Relaxed structures: Ga4BAs5

In Ga4BAs5, a fraction x of the Ga atoms was replaced by Al. Every composition used one cell of 20 atoms with 8 of these sites, and the atoms and the lattice relaxed.

Ga4BAs5 (R3m), relaxed in PBE (Quantum ESPRESSO) (doubtful: the k-mesh, or the interpolation on it, may be too coarse):
{"group": "R3m", "cell": {"a": 4.008, "c": 47.577}, "sites": [["As", "3a", 0, 0, 0.147], ["As", "3a", 0, 0, 0.3559], ["As", "3a", 0, 0, 0.5499], ["As", "3a", 0, 0, 0.7439], ["As", "3a", 0, 0, 0.9529], ["B", "3a", 0, 0, 0.3996], ["Ga", "3a", 0, 0, 0.0048], ["Ga", "3a", 0, 0, 0.1987], ["Ga", "3a", 0, 0, 0.6017], ["Ga", "3a", 0, 0, 0.7958]]}

AlGa3BAs5 (R3m), relaxed in PBE (Quantum ESPRESSO) (doubtful: the k-mesh, or the interpolation on it, may be too coarse):
{"group": "R3m", "cell": {"a": 4.006, "c": 47.657}, "sites": [["Al", "3a", 0, 0, 0.0047], ["As", "3a", 0, 0, 0.1472], ["As", "3a", 0, 0, 0.3555], ["As", "3a", 0, 0, 0.55], ["As", "3a", 0, 0, 0.744], ["As", "3a", 0, 0, 0.953], ["B", "3a", 0, 0, 0.3994], ["Ga", "3a", 0, 0, 0.1987], ["Ga", "3a", 0, 0, 0.6017], ["Ga", "3a", 0, 0, 0.7958]]}

Al3GaBAs5 (R3m), relaxed in PBE (Quantum ESPRESSO) (doubtful: the k-mesh, or the interpolation on it, may be too coarse):
{"group": "R3m", "cell": {"a": 3.993, "c": 47.779}, "sites": [["Al", "3a", 0, 0, 0.0043], ["Al", "3a", 0, 0, 0.199], ["Al", "3a", 0, 0, 0.7966], ["As", "3a", 0, 0, 0.1474], ["As", "3a", 0, 0, 0.3552], ["As", "3a", 0, 0, 0.5497], ["As", "3a", 0, 0, 0.7448], ["As", "3a", 0, 0, 0.9528], ["B", "3a", 0, 0, 0.3987], ["Ga", "3a", 0, 0, 0.6015]]}

Al4BAs5 (R3m), relaxed in PBE (Quantum ESPRESSO) (doubtful: the k-mesh, or the interpolation on it, may be too coarse):
{"group": "R3m", "cell": {"a": 3.987, "c": 47.827}, "sites": [["Al", "3a", 0, 0, 0.0041], ["Al", "3a", 0, 0, 0.199], ["Al", "3a", 0, 0, 0.6015], ["Al", "3a", 0, 0, 0.7966], ["As", "3a", 0, 0, 0.1475], ["As", "3a", 0, 0, 0.3552], ["As", "3a", 0, 0, 0.55], ["As", "3a", 0, 0, 0.7449], ["As", "3a", 0, 0, 0.9525], ["B", "3a", 0, 0, 0.3986]]}
